Crystal record: Li2SnGeSe3S (Cm)

Li2SnGeSe3S was built from Li2SnGeS4 (Cm) by replacing 75% of the S by Se in an ordered pattern.

How was it computed?
Our DFT code relaxed the cell in HSE06, with our DFT code's soft PAW datasets, plane waves to 420 eV, Gaussian smearing of 0.02 eV, and energies, forces and stresses corrected to twice the k-points along each axis by r2SCAN's change. A copy was also relaxed with r2SCAN (our DFT code) and the machine-learned potential SevenNet-l3i5.

Computing times, on virtual CPUs of a shared AMD EPYC server
Method | k-points | One run
HSE06 (our DFT code) | 3×3×3 | 66 s on 1 CPU
r2SCAN (our DFT code) | 5×5×5 | 79 s on 1 CPU
mBJ (VASP) | 5×5×5 | not given
SevenNet-l3i5 | n/a | under 1 s on 1 CPU
One run is the wall time to compute the 8-atom cell from scratch, at fixed geometry with those k-points, plus any analysis of its bands, orbitals and charges, which differs between methods. Semilocal runs correct the energies, forces and stresses of HSE06 (our DFT code) for a coarse k-mesh, and a single run's time leaves them out.

The formation energy's elemental references include the S8 molecule. The HSE06 k-mesh is coarse, which can put its gap about 0.05 eV off.

Where are the atoms?
{"space_group": "Cm (No. 8)", "abc_angstrom": [8.475, 9.584, 6.094], "angles": [90, 128.8, 90], "sites": [["Li", "4b", 0.4928, 0.2437, 0.001], ["Se", "2a", 0.8591, 0, 0.9381], ["S", "2a", 0.5424, 0, 0.1739], ["Se", "4b", 0.3436, 0.1997, 0.4841], ["Ge", "2a", 0.5177, 0, 0.5197], ["Sn", "2a", 0.9423, 0, 0.4613]]}

What is known of its stability?
At 0 K, HSE06 finds no imaginary vibration at the zone centre.

What does the calculation predict?
Property | HSE06 | r2SCAN | SevenNet-l3i5
Band gap (eV) | 2.18 | 1.82 | n/a
Formation energy (eV/atom) | −0.783 | −0.810 | −0.710
Volume per atom (Å³) | 24.11 | 24.20 | 25.05
Bulk modulus (GPa) | n/a | n/a | 21
Harmonic-mean electron mass (m_e) | n/a | 0.450 | n/a
Harmonic-mean hole mass (m_e) | n/a | 0.54 | n/a

In HSE06 the gap is indirect. PBEsol in our DFT code disagrees on the harmonic-mean electron mass, giving 0.333 m_e.